Relaxed structures: SrYPt2Ga2

One point defect at a time was put into SrYPt2Ga2: Sr vacancy; Pt vacancy. The perfect cell has 24 atoms. Its lattice was held, and the atoms relaxed.

SrYPt2Ga2 (C2/m), relaxed in r2SCAN:
{"group": "C2/m", "cell": {"a": 7.629, "b": 4.405, "c": 7.855, "beta": 90.0}, "sites": [["Ga", "4i", 0.1665, 0.5, 0.2813], ["Pt", "4i", 0.167, 0.5, 0.7075], ["Sr", "2a", 0, 0, 0], ["Y", "2c", 0, 0, 0.5]]}

SrYPt2Ga2 (C2/m), relaxed in PBEsol:
{"group": "C2/m", "cell": {"a": 7.633, "b": 4.407, "c": 7.617, "beta": 90.0}, "sites": [["Ga", "4i", 0.1665, 0.5, 0.2846], ["Pt", "4i", 0.167, 0.5, 0.7052], ["Sr", "2a", 0, 0, 0], ["Y", "2c", 0, 0, 0.5]]}

A neutral Sr vacancy in SrYPt2Ga2 (C2/m), 24-atom cell, relaxed in r2SCAN:
{"group": "C2/m", "cell": {"a": 15.258, "b": 8.809, "c": 10.95, "beta": 134.16}, "sites": [["Ga", "4i", 0.1912, 0, 0.7165], ["Ga", "4i", 0.2024, 0.5, 0.7305], ["Ga", "8j", 0.0567, 0.2446, 0.2773], ["Pt", "4i", 0.018, 0, 0.6997], ["Pt", "4i", 0.0272, 0.5, 0.7202], ["Pt", "8j", 0.2329, 0.2521, 0.2972], ["Sr", "2b", 0, 0.5, 0], ["Sr", "4e", 0.25, 0.25, 0], ["Y", "4h", 0, 0.2564, 0.5], ["Y", "4i", 0.2476, 0.5, 0.4992]]}

A neutral Sr vacancy in SrYPt2Ga2 (C2/m), 24-atom cell, relaxed in PBEsol:
{"group": "C2/m", "cell": {"a": 15.235, "b": 8.814, "c": 10.784, "beta": 134.94}, "sites": [["Ga", "4i", 0.1815, 0, 0.6654], ["Ga", "4i", 0.2108, 0.5, 0.6787], ["Ga", "8j", 0.0579, 0.243, 0.836], ["Pt", "4i", 0.0119, 0, 0.3362], ["Pt", "4i", 0.0299, 0.5, 0.3354], ["Pt", "8j", 0.2336, 0.2519, 0.1682], ["Sr", "2b", 0, 0.5, 0], ["Sr", "4f", 0.25, 0.25, 0.5], ["Y", "4h", 0, 0.2672, 0.5], ["Y", "4i", 0.245, 0.5, 0.9891]]}

A neutral Pt vacancy in SrYPt2Ga2 (C2/m), 24-atom cell, relaxed in r2SCAN:
23
Lattice="-4.4047 0 -7.8549 4.4047 0 -7.8549 4.4047 -7.6291 0" pbc="T T T"
Y 4.405 -7.564 -11.803
Y 2.155 -3.901 -11.75
Pt 4.405 -2.57 -10.277
Pt 0 -2.549 -10.181
Ga -2.208 -1.281 -10.191
Ga 2.208 -1.281 -10.191
Pt 2.215 -6.345 -10.121
Pt 6.595 -6.345 -10.121
Ga 4.405 -5.07 -9.979
Ga 0 -5.072 -9.901
Sr 0 -0.082 -7.916
Sr 4.405 -0.099 -7.892
Sr -2.225 -3.737 -7.849
Sr 2.225 -3.737 -7.849
Ga 2.254 -6.402 -5.729
Ga 6.555 -6.402 -5.729
Pt 4.405 -5.083 -5.635
Ga 4.405 -2.532 -5.59
Pt -2.205 -1.271 -5.534
Pt 2.205 -1.271 -5.534
Ga 0 -2.473 -5.433
Y 4.405 -7.497 -3.873
Y 2.249 -3.901 -3.895

A neutral Pt vacancy in SrYPt2Ga2 (C2/m), 24-atom cell, relaxed in PBEsol:
23
Lattice="-4.407 0 -7.6175 4.407 0 -7.6175 4.407 -7.6331 0" pbc="T T T"
Y 4.407 -7.45 -11.47
Y 2.168 -4.011 -11.373
Pt 0 -2.563 -9.96
Pt 4.407 -2.588 -9.997
Ga -2.211 -1.291 -10.025
Ga 2.211 -1.291 -10.025
Pt 2.21 -6.361 -9.74
Pt 6.604 -6.361 -9.74
Ga 0 -5.068 -9.513
Ga 4.407 -5.074 -9.548
Sr 0 -0.175 -7.71
Sr 4.407 -0.179 -7.692
Sr -2.221 -3.662 -7.584
Sr 2.221 -3.662 -7.584
Ga 2.246 -6.4 -5.686
Ga 6.568 -6.4 -5.686
Pt 4.407 -5.072 -5.531
Ga 4.407 -2.518 -5.266
Pt -2.204 -1.255 -5.305
Pt 2.204 -1.255 -5.305
Ga 0 -2.471 -5.147
Y 4.407 -7.393 -3.797
Y 2.239 -4.011 -3.756
